Relaxed structures: ScCu4Al

In ScCu4Al, every Sc atom was replaced by Ti, Y or Zr. Each began in the structure of ScCu4Al, and the atoms and the lattice relaxed within its symmetry.

ScCu4Al (F-43m), relaxed in MS-B86bl (VASP):
{"group": "F-43m", "cell": {"a": 6.912}, "sites": [["Al", "4c", 0.25, 0.25, 0.25], ["Cu", "16e", 0.1246, 0.1246, 0.6246], ["Sc", "4a", 0, 0, 0]]}

TiCu4Al (F-43m), relaxed in PBEsol (our DFT code):
{"group": "F-43m", "cell": {"a": 6.751}, "sites": [["Al", "4c", 0.25, 0.25, 0.25], ["Cu", "16e", 0.1251, 0.1251, 0.6251], ["Ti", "4a", 0, 0, 0]]}

TiCu4Al (F-43m), relaxed in LDA (VASP):
{"group": "F-43m", "cell": {"a": 6.686}, "sites": [["Al", "4c", 0.25, 0.25, 0.25], ["Cu", "16e", 0.1251, 0.1251, 0.6251], ["Ti", "4a", 0, 0, 0]]}

TiCu4Al (F-43m), relaxed in MS-B86bl (VASP):
{"group": "F-43m", "cell": {"a": 6.781}, "sites": [["Al", "4c", 0.25, 0.25, 0.25], ["Cu", "16e", 0.125, 0.125, 0.625], ["Ti", "4a", 0, 0, 0]]}

YCu4Al (F-43m), relaxed in PBEsol (our DFT code):
{"group": "F-43m", "cell": {"a": 7.021}, "sites": [["Al", "4c", 0.25, 0.25, 0.25], ["Cu", "16e", 0.1241, 0.1241, 0.6241], ["Y", "4a", 0, 0, 0]]}

YCu4Al (F-43m), relaxed in LDA (VASP):
{"group": "F-43m", "cell": {"a": 6.95}, "sites": [["Al", "4c", 0.25, 0.25, 0.25], ["Cu", "16e", 0.1241, 0.1241, 0.6241], ["Y", "4a", 0, 0, 0]]}

YCu4Al (F-43m), relaxed in MS-B86bl (VASP):
{"group": "F-43m", "cell": {"a": 7.071}, "sites": [["Al", "4c", 0.25, 0.25, 0.25], ["Cu", "16e", 0.1242, 0.1242, 0.6242], ["Y", "4a", 0, 0, 0]]}

ZrCu4Al (F-43m), relaxed in LDA (VASP):
{"group": "F-43m", "cell": {"a": 6.82}, "sites": [["Al", "4c", 0.25, 0.25, 0.25], ["Cu", "16e", 0.1248, 0.1248, 0.6248], ["Zr", "4a", 0, 0, 0]]}

ZrCu4Al (F-43m), relaxed in MS-B86bl (VASP):
{"group": "F-43m", "cell": {"a": 6.918}, "sites": [["Al", "4c", 0.25, 0.25, 0.25], ["Cu", "16e", 0.1248, 0.1248, 0.6248], ["Zr", "4a", 0, 0, 0]]}

YCu4Al (F-43m), held on the lattice of ScCu4Al, relaxed in r2SCAN (our DFT code):
{"group": "F-43m", "cell": {"a": 6.892}, "sites": [["Al", "4c", 0.25, 0.25, 0.25], ["Cu", "16e", 0.124, 0.124, 0.624], ["Y", "4a", 0, 0, 0]]}

YCu4Al (F-43m), held on the lattice of ScCu4Al, relaxed in PBEsol (our DFT code):
{"group": "F-43m", "cell": {"a": 6.862}, "sites": [["Al", "4c", 0.25, 0.25, 0.25], ["Cu", "16e", 0.1241, 0.1241, 0.6241], ["Y", "4a", 0, 0, 0]]}

YCu4Al (F-43m), held on the lattice of ScCu4Al, relaxed in LDA (VASP):
{"group": "F-43m", "cell": {"a": 6.792}, "sites": [["Al", "4c", 0.25, 0.25, 0.25], ["Cu", "16e", 0.1241, 0.1241, 0.6241], ["Y", "4a", 0, 0, 0]]}

YCu4Al (F-43m), held on the lattice of ScCu4Al, relaxed in MS-B86bl (VASP):
{"group": "F-43m", "cell": {"a": 6.912}, "sites": [["Al", "4c", 0.25, 0.25, 0.25], ["Cu", "16e", 0.124, 0.124, 0.624], ["Y", "4a", 0, 0, 0]]}
